Relaxed structures: La4Pt3Cu

In La4Pt3Cu, one Pt atom in 12 (site 3 of 3) was replaced by Al or Pd. All runs used one cell of 32 atoms, in which the atoms and the lattice relaxed.

La4Pt3Cu (Pmm2), relaxed in r2SCAN:
{"group": "Pmm2", "cell": {"a": 3.984, "b": 4.496, "c": 11.314}, "sites": [["Cu", "1d", 0.5, 0.5, 0.0594], ["La", "1a", 0, 0, 0.9999], ["La", "1b", 0, 0.5, 0.2724], ["La", "1c", 0.5, 0, 0.4987], ["La", "1d", 0.5, 0.5, 0.7663], ["Pt", "1a", 0, 0, 0.7295], ["Pt", "1b", 0, 0.5, 0.5406], ["Pt", "1c", 0.5, 0, 0.2118]]}

Al substituting for Pt (site 3 of 3) in La4Pt3Cu (Pmm2), 1 in 12, relaxed in r2SCAN:
{"group": "Fmm2", "cell": {"a": 9.105, "b": 15.982, "c": 22.531}, "sites": [["Al", "4a", 0, 0, 0.0233], ["Cu", "8b", 0.25, 0.25, 0.096], ["Cu", "8d", 0.2373, 0, 0.0905], ["La", "4a", 0, 0, 0.3742], ["La", "4a", 0, 0, 0.8723], ["La", "8b", 0.25, 0.25, 0.2432], ["La", "8c", 0, 0.1241, 0.625], ["La", "8c", 0, 0.13, 0.1289], ["La", "8c", 0, 0.246, 0.8753], ["La", "8d", 0.2498, 0, 0.2421], ["La", "16e", 0.2384, 0.1284, 0.4877], ["Pt", "4a", 0, 0, 0.5196], ["Pt", "8c", 0, 0.1246, 0.7596], ["Pt", "8c", 0, 0.1254, 0.2625], ["Pt", "8c", 0, 0.245, 0.0202], ["Pt", "16e", 0.2482, 0.1255, 0.354]]}

Al substituting for Pt (site 3 of 3) in La4Pt3Cu (Pmm2), 1 in 12, relaxed in PBEsol:
{"group": "Fmm2", "cell": {"a": 9.035, "b": 15.774, "c": 22.091}, "sites": [["Al", "4a", 0, 0, 0.977], ["Cu", "8b", 0.25, 0.25, 0.4042], ["Cu", "8d", 0.2384, 0, 0.9092], ["La", "4a", 0, 0, 0.1276], ["La", "4a", 0, 0, 0.625], ["La", "8b", 0.25, 0.25, 0.2576], ["La", "8c", 0, 0.1248, 0.3747], ["La", "8c", 0, 0.1298, 0.8705], ["La", "8c", 0, 0.246, 0.1241], ["La", "8d", 0.2498, 0, 0.7587], ["La", "16e", 0.238, 0.1283, 0.5125], ["Pt", "4a", 0, 0, 0.4798], ["Pt", "8c", 0, 0.1247, 0.2394], ["Pt", "8c", 0, 0.1254, 0.7364], ["Pt", "8c", 0, 0.2439, 0.9801], ["Pt", "16e", 0.2482, 0.1254, 0.647]]}

Pd substituting for Pt (site 3 of 3) in La4Pt3Cu (Pmm2), 1 in 12, relaxed in r2SCAN:
{"group": "Fmm2", "cell": {"a": 9.017, "b": 15.923, "c": 22.612}, "sites": [["Cu", "8b", 0.25, 0.25, 0.0957], ["Cu", "8d", 0.2495, 0, 0.0949], ["La", "4a", 0, 0, 0.3754], ["La", "4a", 0, 0, 0.8741], ["La", "8b", 0.25, 0.25, 0.2422], ["La", "8c", 0, 0.1252, 0.6251], ["La", "8c", 0, 0.1264, 0.1256], ["La", "8c", 0, 0.2489, 0.8755], ["La", "8d", 0.2491, 0, 0.2416], ["La", "16e", 0.2465, 0.1261, 0.4888], ["Pd", "4a", 0, 0, 0.0214], ["Pt", "4a", 0, 0, 0.5188], ["Pt", "8c", 0, 0.1244, 0.7602], ["Pt", "8c", 0, 0.1253, 0.2603], ["Pt", "8c", 0, 0.2485, 0.0185], ["Pt", "16e", 0.2496, 0.1249, 0.3547]]}

Pd substituting for Pt (site 3 of 3) in La4Pt3Cu (Pmm2), 1 in 12, relaxed in PBEsol:
{"group": "Fmm2", "cell": {"a": 9.005, "b": 15.764, "c": 21.964}, "sites": [["Cu", "8b", 0.25, 0.25, 0.4048], ["Cu", "8d", 0.2492, 0, 0.9054], ["La", "4a", 0, 0, 0.1248], ["La", "4a", 0, 0, 0.6241], ["La", "8b", 0.25, 0.25, 0.2585], ["La", "8c", 0, 0.1251, 0.3745], ["La", "8c", 0, 0.1259, 0.874], ["La", "8c", 0, 0.2491, 0.1239], ["La", "8d", 0.2494, 0, 0.7591], ["La", "16e", 0.2469, 0.1258, 0.5116], ["Pd", "4a", 0, 0, 0.9792], ["Pt", "4a", 0, 0, 0.4811], ["Pt", "8c", 0, 0.1245, 0.2383], ["Pt", "8c", 0, 0.1252, 0.7381], ["Pt", "8c", 0, 0.2485, 0.981], ["Pt", "16e", 0.2497, 0.1249, 0.6466]]}
